Computed properties of Au3Sn2In (P-6m2)

Au3Sn2In was modelled from Au3Ag2In (P-6m2; itself made from Ag by substitution) by replacing Ag by Sn.

Structure relaxed by PBEsol in our DFT code. Relaxed separately: the machine-learned potential PET-OMat-S.

Computing times, on virtual CPUs of a shared AMD EPYC server
Method | k-points | One run
PBEsol (our DFT code) | 14×14×3 | 37 s on 1 CPU
r2SCAN (GPAW) | 14×14×3 | not given
MS-PBEl (VASP) | 14×14×3 | not given
HSE06 (our DFT code) | 11×11×3 | 40 s on 8 CPUs
HSEsol (our DFT code) | 11×11×3 | 39 s on 8 CPUs
PET-OMat-S | n/a | under 1 s on 1 CPU
One run is the wall time to compute the 6-atom cell from scratch, at fixed geometry with those k-points, plus any analysis of its bands, orbitals and charges, which differs between methods.

A machine-learned potential finds that this structure, once disturbed, distorts and gains at least 58 meV per atom. The plasma energy is the unscreened one, from the bands' slopes on the Fermi surface, which was sampled on a fine grid of its own, and not on the k-mesh. It is not the plasmon's energy, which is shifted by transitions between bands. Among metals that have been measured, Drude fits to optical data mostly come within 10% of such values for simple and noble metals. They are up to about 40% lower for transition metals and their compounds, and lower still for strongly correlated ones. The mean over directions is a root mean square. Spin-orbit coupling can matter with Au: in tests on metals with 5d elements, it lowered the plasma energy by 5% typically and 17% at most. The product ρλ of resistivity and mean free path follows from the Fermi surface alone, which was sampled on a fine grid of its own, and not on the k-mesh. It assumes one mean free path λ for all electrons, and gives neither ρ nor λ by itself. The smaller it is, the less resistivity a thin film's or wire's surfaces add. As a guide to real films it is rough: among metals that have been measured, fits to resistivity against thickness match it for some, and are larger for most, at times tenfold. The mean over directions is a harmonic one. Spin-orbit coupling can matter with Au: in tests on W and Pt, it raised ρλ by 10 to 25%.

Hexagonal, P-6m2 (No. 187), with a = 3.338 Å, c = 13.694 Å
Sn 2h (1/3, 2/3, 0.2957)
In 1f (2/3, 1/3, 1/2)
Au 1c (1/3, 2/3, 0), 2i (2/3, 1/3, 0.1464)

Method | Formation energy (eV/atom) | Volume per atom (Å³) | Drude plasma energy (mean over directions), in eV | Resistivity times mean free path, ρλ (mean over directions), in 10⁻¹⁶ Ω m²
PBEsol | 0.022 | 22.03 | 6.13 | 13.3
PET-OMat-S | 0.007 | 23.76 | n/a | n/a

It has no band gap in PBEsol. It has none in HSE06 or HSEsol either.

At 0 K, PBEsol finds a vibration that is very soft or unstable. In PBEsol it is unstable against its elements.